Computed properties of GeY2S4 (I-4m2)

GeY2S4 was derived from GeSb2Se4 (I-4m2; itself made from GeSb2Te4 by substitution) by replacing Se by S, then replacing Sb by Y.

How was it computed?
Quantum ESPRESSO relaxed the cell in PBEsol, with GBRV 1.5 ultrasoft PBEsol pseudopotentials, cutoffs of 50 Ry for the orbitals and 400 Ry for the density, and Gaussian smearing of 0.1 eV. That geometry also served for LDA (VASP). A copy was also relaxed with the machine-learned potential MACE-MPA-0.

Computing times, on virtual CPUs of a shared server
Method | k-points | One run
PBEsol (Quantum ESPRESSO) | 9×9×9 | 3.2 min on 8 CPUs
LDA (VASP) | 9×9×9 | not given
MACE-MPA-0 | n/a | under 1 s on 1 CPU
One run is the wall time to compute the 7-atom cell from scratch, at fixed geometry with those k-points, plus any analysis of its bands, orbitals and charges, which differs between methods.

A machine-learned potential finds that this structure, once disturbed, distorts and gains at least 13 meV per atom. The formation energy's elemental references include the S8 molecule.

Where are the atoms?
{"space_group": "I-4m2 (No. 119)", "abc_angstrom": [5.428, 5.428, 10.822], "angles": [90, 90, 90], "sites": [["Ge", "2a", 0, 0, 0], ["S", "4f", 0.5, 0, 0.0018], ["S", "4e", 0, 0, 0.2521], ["Y", "2b", 0, 0, 0.5], ["Y", "2d", 0.5, 0, 0.25]]}

What is known of its stability?
At 0 K, MACE-MPA-0 finds it unstable, with imaginary vibration at the zone centre (down to 110i cm⁻¹).

What does the calculation predict?
Band gap (eV): PBEsol gives 1.00, LDA gives 0.98
Formation energy (eV/atom): PBEsol gives −1.537, MACE-MPA-0 gives −1.463
Volume per atom (Å³): PBEsol gives 22.77, MACE-MPA-0 gives 23.89
Harmonic-mean electron mass (m_e): LDA gives 0.382
Harmonic-mean hole mass (m_e): LDA gives 0.51

In PBEsol the gap is indirect; the valence edge is mainly Ge s, S p and Y d; the conduction edge is mainly Y d.